Relaxed structures: SrScPt2In

In SrScPt2In, one Sc atom in 5 was replaced by Zr, Nb or W. All runs used one cell of 25 atoms, in which the atoms and the lattice relaxed.

SrScPt2In (I-4m2), relaxed in r2SCAN+D3(BJ)-ATM:
{"group": "I-4m2", "cell": {"a": 4.343, "c": 11.994}, "sites": [["In", "2d", 0, 0.5, 0.75], ["Pt", "4e", 0, 0, 0.3903], ["Sc", "2c", 0, 0.5, 0.25], ["Sr", "2a", 0, 0, 0]]}

Zr substituting for Sc in SrScPt2In (I-4m2), 1 in 5, relaxed in r2SCAN:
{"group": "I-4", "cell": {"a": 9.772, "c": 12.004}, "sites": [["In", "2d", 0, 0.5, 0.75], ["In", "8g", 0.1005, 0.8018, 0.25], ["Pt", "4e", 0, 0, 0.39], ["Pt", "8g", 0.098, 0.3039, 0.1096], ["Pt", "8g", 0.0996, 0.2994, 0.8897], ["Sc", "8g", 0.1011, 0.8, 0.7502], ["Sr", "2a", 0, 0, 0], ["Sr", "8g", 0.1003, 0.2989, 0.5012], ["Zr", "2c", 0, 0.5, 0.25]]}

Zr substituting for Sc in SrScPt2In (I-4m2), 1 in 5, relaxed in PBEsol:
{"group": "I-4", "cell": {"a": 9.687, "c": 11.926}, "sites": [["In", "2d", 0, 0.5, 0.75], ["In", "8g", 0.1004, 0.8016, 0.25], ["Pt", "4e", 0, 0, 0.3904], ["Pt", "8g", 0.0981, 0.3036, 0.1093], ["Pt", "8g", 0.0996, 0.2994, 0.89], ["Sc", "8g", 0.1011, 0.8, 0.7502], ["Sr", "2a", 0, 0, 0], ["Sr", "8g", 0.1004, 0.2989, 0.5012], ["Zr", "2c", 0, 0.5, 0.25]]}

Zr substituting for Sc in SrScPt2In (I-4m2), 1 in 5, relaxed in r2SCAN+D3(BJ)-ATM:
{"group": "I-4", "cell": {"a": 9.727, "c": 11.985}, "sites": [["In", "2d", 0, 0.5, 0.75], ["In", "8g", 0.1004, 0.8018, 0.2499], ["Pt", "4e", 0, 0, 0.3903], ["Pt", "8g", 0.0981, 0.3037, 0.1094], ["Pt", "8g", 0.0995, 0.2994, 0.89], ["Sc", "8g", 0.1012, 0.8, 0.7502], ["Sr", "2a", 0, 0, 0], ["Sr", "8g", 0.1003, 0.2989, 0.5013], ["Zr", "2c", 0, 0.5, 0.25]]}

Zr substituting for Sc in SrScPt2In (I-4m2), 1 in 5, relaxed in HSE06:
{"group": "I-4", "cell": {"a": 9.786, "c": 12.013}, "sites": [["In", "2d", 0, 0.5, 0.75], ["In", "8g", 0.1005, 0.8016, 0.2498], ["Pt", "4e", 0, 0, 0.3895], ["Pt", "8g", 0.0978, 0.3044, 0.1102], ["Pt", "8g", 0.0994, 0.2996, 0.8892], ["Sc", "8g", 0.1011, 0.8001, 0.7503], ["Sr", "2a", 0, 0, 0], ["Sr", "8g", 0.1004, 0.2988, 0.5011], ["Zr", "2c", 0, 0.5, 0.25]]}

Nb substituting for Sc in SrScPt2In (I-4m2), 1 in 5, relaxed in r2SCAN:
{"group": "I-4", "cell": {"a": 9.742, "c": 11.959}, "sites": [["In", "2d", 0, 0.5, 0.75], ["In", "8g", 0.0997, 0.7985, 0.2506], ["Nb", "2c", 0, 0.5, 0.25], ["Pt", "4e", 0, 0, 0.3895], ["Pt", "8g", 0.0947, 0.3097, 0.1098], ["Pt", "8g", 0.1018, 0.2981, 0.89], ["Sc", "8g", 0.0997, 0.8008, 0.7524], ["Sr", "2a", 0, 0, 0], ["Sr", "8g", 0.1008, 0.2988, 0.5006]]}

Nb substituting for Sc in SrScPt2In (I-4m2), 1 in 5, relaxed in PBEsol:
{"group": "I-4", "cell": {"a": 9.654, "c": 11.89}, "sites": [["In", "2d", 0, 0.5, 0.75], ["In", "8g", 0.0998, 0.7984, 0.2507], ["Nb", "2c", 0, 0.5, 0.25], ["Pt", "4e", 0, 0, 0.3899], ["Pt", "8g", 0.0946, 0.3094, 0.1093], ["Pt", "8g", 0.1019, 0.2982, 0.8901], ["Sc", "8g", 0.0998, 0.8009, 0.7524], ["Sr", "2a", 0, 0, 0], ["Sr", "8g", 0.1008, 0.2986, 0.5007]]}

Nb substituting for Sc in SrScPt2In (I-4m2), 1 in 5, relaxed in r2SCAN+D3(BJ)-ATM:
{"group": "I-4", "cell": {"a": 9.696, "c": 11.942}, "sites": [["In", "2d", 0, 0.5, 0.75], ["In", "8g", 0.0997, 0.7984, 0.2506], ["Nb", "2c", 0, 0.5, 0.25], ["Pt", "4e", 0, 0, 0.3898], ["Pt", "8g", 0.0948, 0.3094, 0.1094], ["Pt", "8g", 0.1019, 0.298, 0.8901], ["Sc", "8g", 0.0997, 0.8008, 0.7525], ["Sr", "2a", 0, 0, 0], ["Sr", "8g", 0.1008, 0.2987, 0.5007]]}

Nb substituting for Sc in SrScPt2In (I-4m2), 1 in 5, relaxed in HSE06:
{"group": "I-4", "cell": {"a": 9.752, "c": 11.967}, "sites": [["In", "2d", 0, 0.5, 0.75], ["In", "8g", 0.0998, 0.7979, 0.2506], ["Nb", "2c", 0, 0.5, 0.25], ["Pt", "4e", 0, 0, 0.3888], ["Pt", "8g", 0.0941, 0.3108, 0.1102], ["Pt", "8g", 0.1017, 0.2982, 0.8893], ["Sc", "8g", 0.0996, 0.8011, 0.7527], ["Sr", "2a", 0, 0, 0], ["Sr", "8g", 0.101, 0.2985, 0.5005]]}

W substituting for Sc in SrScPt2In (I-4m2), 1 in 5, relaxed in r2SCAN:
{"group": "I-4", "cell": {"a": 9.732, "c": 11.906}, "sites": [["In", "2d", 0, 0.5, 0.75], ["In", "8g", 0.0994, 0.797, 0.2508], ["Pt", "4e", 0, 0, 0.3892], ["Pt", "8g", 0.0927, 0.3138, 0.1109], ["Pt", "8g", 0.1035, 0.2978, 0.8907], ["Sc", "8g", 0.0981, 0.8008, 0.7537], ["Sr", "2a", 0, 0, 0], ["Sr", "8g", 0.1014, 0.2986, 0.5002], ["W", "2c", 0, 0.5, 0.25]]}

W substituting for Sc in SrScPt2In (I-4m2), 1 in 5, relaxed in PBEsol:
{"group": "I-4", "cell": {"a": 9.644, "c": 11.847}, "sites": [["In", "2d", 0, 0.5, 0.75], ["In", "8g", 0.0995, 0.797, 0.2509], ["Pt", "4e", 0, 0, 0.3896], ["Pt", "8g", 0.0924, 0.3137, 0.1102], ["Pt", "8g", 0.1035, 0.2979, 0.8907], ["Sc", "8g", 0.0984, 0.801, 0.7538], ["Sr", "2a", 0, 0, 0], ["Sr", "8g", 0.1014, 0.2983, 0.5004], ["W", "2c", 0, 0.5, 0.25]]}

W substituting for Sc in SrScPt2In (I-4m2), 1 in 5, relaxed in r2SCAN+D3(BJ)-ATM:
{"group": "I-4", "cell": {"a": 9.685, "c": 11.89}, "sites": [["In", "2d", 0, 0.5, 0.75], ["In", "8g", 0.0994, 0.7967, 0.251], ["Pt", "4e", 0, 0, 0.3894], ["Pt", "8g", 0.0927, 0.3134, 0.1104], ["Pt", "8g", 0.1037, 0.2977, 0.8907], ["Sc", "8g", 0.0981, 0.801, 0.7538], ["Sr", "2a", 0, 0, 0], ["Sr", "8g", 0.1014, 0.2986, 0.5005], ["W", "2c", 0, 0.5, 0.25]]}

W substituting for Sc in SrScPt2In (I-4m2), 1 in 5, relaxed in HSE06:
{"group": "I-4", "cell": {"a": 9.74, "c": 11.915}, "sites": [["In", "2d", 0, 0.5, 0.75], ["In", "8g", 0.0994, 0.7956, 0.2513], ["Pt", "4e", 0, 0, 0.3885], ["Pt", "8g", 0.0918, 0.3142, 0.1107], ["Pt", "8g", 0.1037, 0.2978, 0.8896], ["Sc", "8g", 0.0977, 0.8017, 0.7539], ["Sr", "2a", 0, 0, 0], ["Sr", "8g", 0.1017, 0.2986, 0.5003], ["W", "2c", 0, 0.5, 0.25]]}
